Crystal record: Mo7Cu (I4/mmm)

Mo7Cu was built from V7Pd (I4/mmm) by replacing Pd by Cu, then replacing V by Mo.

How was it computed?
The geometry is from r2SCAN (VASP, 500 eV cutoff) under symmetry constraints. Values from PBEsol (VASP) and the machine-learned potential PET-OMat-S follow a separate relaxation.

Computing times, on virtual CPUs of a shared AMD EPYC server
Method | k-points | One run
r2SCAN (VASP) | 10×10×10 | not given
r2SCAN (GPAW) | 10×10×10 | 16 min on 8 CPUs
PBEsol (VASP) | 10×10×10 | not given
TM (VASP) | 10×10×10 | not given
PET-OMat-S | n/a | under 1 s on 1 CPU
One run is the wall time to compute the 8-atom cell from scratch, at fixed geometry with those k-points, plus any analysis of its bands, orbitals and charges, which differs between methods.

The density of states is a broadened average over interpolated bands, and can be 20% or more from the value at the Fermi level itself.

Where are the atoms?
data_Mo7Cu
_symmetry_space_group_name_H-M 'I4/mmm'
_symmetry_Int_Tables_number 139
_cell_length_a 4.443
_cell_length_b 4.443
_cell_length_c 12.419
_cell_angle_alpha 90
_cell_angle_beta 90
_cell_angle_gamma 90
loop_
_atom_site_label
_atom_site_fract_x
_atom_site_fract_y
_atom_site_fract_z
Mo1 0 0 0
Mo2 0 0 0.2531
Mo3 0 0.5 0.1267
Cu1 0 0 0.5

What does the calculation predict?
Property | Method and value
Formation energy (eV/atom) | r2SCAN gives 0.171, PBEsol gives 0.160, PET-OMat-S gives 0.159
Volume per atom (Å³) | r2SCAN gives 15.32, PBEsol gives 14.99, PET-OMat-S gives 15.41
Bulk modulus (GPa) | PET-OMat-S gives 221
Density of states at E_F (states/eV per atom) | r2SCAN gives 0.87, PBEsol gives 0.90

It has no band gap in r2SCAN, and the states at the Fermi level are mainly Mo d.

What is known of its stability?
At 0 K, PET-OMat-S finds no imaginary vibration in a supercell of 64 atoms. In r2SCAN it is unstable against its elements.